Relaxed structures: PbMgSeTe

Films of PbMgSeTe with (11-20) faces were cut to different thicknesses. Each has the bulk's composition, and bare surfaces. Indices refer to the conventional cell of the ordered crystal (R3m). The in-plane lattice was held at the bulk's, and all atoms relaxed.

The (11-20) surface of PbMgSeTe (R3m), 4.3 Å film, relaxed in PBE (VASP):
8
Lattice="7.5423 -0.0001 0 -2.4189 6.9917 0 0 0 15.1357" pbc="T T F"
Te 3.714 5.556 6.28
Se 1.504 1.418 6.579
Pb -1.195 3.497 6.612
Mg 3.662 0.017 7.396
Mg 2.453 3.513 7.74
Pb 0.015 0.001 8.524
Se 0.295 4.914 8.556
Te 4.923 2.06 8.856

The (11-20) surface of PbMgSeTe (R3m), 6.4 Å film, relaxed in PBE (VASP):
12
Lattice="7.5423 -0.0001 0 -2.4189 6.9917 0 0 0 17.2713" pbc="T T F"
Pb 6.077 3.971 6.382
Te 3.341 5.131 6.395
Se 1.795 1.508 6.581
Mg 1.325 6.983 7.015
Pb 0.278 0.097 8.636
Te 5.291 1.988 8.636
Mg 2.431 3.183 8.636
Se 0.228 4.991 8.636
Mg 1.325 6.983 10.256
Se 1.795 1.508 10.69
Pb 6.077 3.971 10.889
Te 3.341 5.131 10.876

The (11-20) surface of PbMgSeTe (R3m), 8.5 Å film, relaxed in PBE (VASP):
16
Lattice="7.5423 -0.0001 0 -2.4189 6.9917 0 0 0 19.407" pbc="T T F"
Te 3.694 5.534 5.958
Se 1.59 1.47 6.179
Pb 6.306 3.516 6.276
Mg 1.221 6.97 6.985
Mg 2.456 3.518 7.448
Pb 0.05 0.066 8.208
Se 0.263 4.913 8.247
Te 4.914 1.98 8.497
Te 3.704 5.476 10.91
Se 1.472 1.417 11.16
Pb -1.16 3.562 11.199
Mg 3.665 0.022 11.959
Mg 2.43 3.474 12.421
Pb 7.515 0.02 13.131
Se 0.381 4.965 13.228
Te 4.904 2.038 13.449
